AgCuCl4 (P21/c)

This crystal was modelled from AgCuF4 (P21/c; itself made from AgF2 by substitution) by replacing F by Cl.

Method
We optimised the atoms and lattice with plane-wave LDA in GPAW, keeping the symmetry. We then ran r2SCAN (GPAW) on the result. For comparison we relaxed it with the machine-learned potential PET-MAD-S 1.6.

Computing times, on virtual CPUs of a shared server
Method | k-points | One run
LDA (GPAW) | 5×5×5 | 4.1 min on 8 CPUs
r2SCAN (GPAW) | 5×5×5 | 8.2 min on 8 CPUs
PET-MAD-S 1.6 | n/a | under 1 s on 1 CPU
One run is the wall time to compute the 12-atom cell from scratch, at fixed geometry with those k-points, plus any analysis of its bands, orbitals and charges, which differs between methods.

The density of states is a broadened average over interpolated bands, and can be 20% or more from the value at the Fermi level itself.

Structure
data_AgCuCl4
_symmetry_space_group_name_H-M 'P21/c'
_symmetry_Int_Tables_number 14
_cell_length_a 5.745
_cell_length_b 6.039
_cell_length_c 6.764
_cell_angle_alpha 90
_cell_angle_beta 94.45
_cell_angle_gamma 90
loop_
_atom_site_label
_atom_site_fract_x
_atom_site_fract_y
_atom_site_fract_z
Cl1 0.6578 0.1885 0.1235
Cl2 0.176 0.1652 0.3801
Cu1 0.5 0 0.5
Ag1 0 0 0

Properties
Formation energy (eV/atom): LDA gives −0.566, PET-MAD-S 1.6 gives −0.578
Volume per atom (Å³): LDA gives 19.50, PET-MAD-S 1.6 gives 21.99
Density of states within 0.4 eV of E_F (states/eV per atom): LDA gives 0.62, r2SCAN gives 0.57

It has no band gap in LDA, and the states at the Fermi level are mainly Cl p, Cu d and Ag d.

Stability
At 0 K, PET-MAD-S 1.6 finds almost no stiffness against one strain.